Relaxed structures: ZrN

Biaxial strain was applied to ZrN in the (10-10) plane. Positive strain is tensile. The atoms and the rest of the lattice relaxed, so that the only stress is the imposed one.

ZrN (P63/mmc), +0.75% biaxial strain in the (10-10) plane, relaxed in PBE (VASP):
{"group": "Cmcm", "cell": {"a": 3.218, "b": 5.509, "c": 5.536}, "sites": [["N", "4a", 0, 0, 0], ["Zr", "4c", 0, 0.3328, 0.75]]}

ZrN (P63/mmc), +1.5% biaxial strain in the (10-10) plane, relaxed in PBE (VASP):
{"group": "Cmcm", "cell": {"a": 3.242, "b": 5.487, "c": 5.578}, "sites": [["N", "4a", 0, 0, 0], ["Zr", "4c", 0, 0.3322, 0.75]]}

ZrN (P63/mmc), +2.25% biaxial strain in the (10-10) plane, relaxed in PBE (VASP):
{"group": "Cmcm", "cell": {"a": 3.266, "b": 5.465, "c": 5.619}, "sites": [["N", "4a", 0, 0, 0], ["Zr", "4c", 0, 0.3315, 0.75]]}

ZrN (P63/mmc), +2.25% biaxial strain in the (10-10) plane, relaxed in r2SCAN (VASP):
{"group": "Cmcm", "cell": {"a": 3.259, "b": 5.455, "c": 5.611}, "sites": [["N", "4a", 0, 0, 0], ["Zr", "4c", 0, 0.3314, 0.75]]}

ZrN (P63/mmc), +2.25% biaxial strain in the (10-10) plane, other dimensions held, relaxed in PBE (VASP):
{"group": "Cmcm", "cell": {"a": 3.266, "b": 5.532, "c": 5.619}, "sites": [["N", "4a", 0, 0, 0], ["Zr", "4c", 0, 0.3318, 0.75]]}
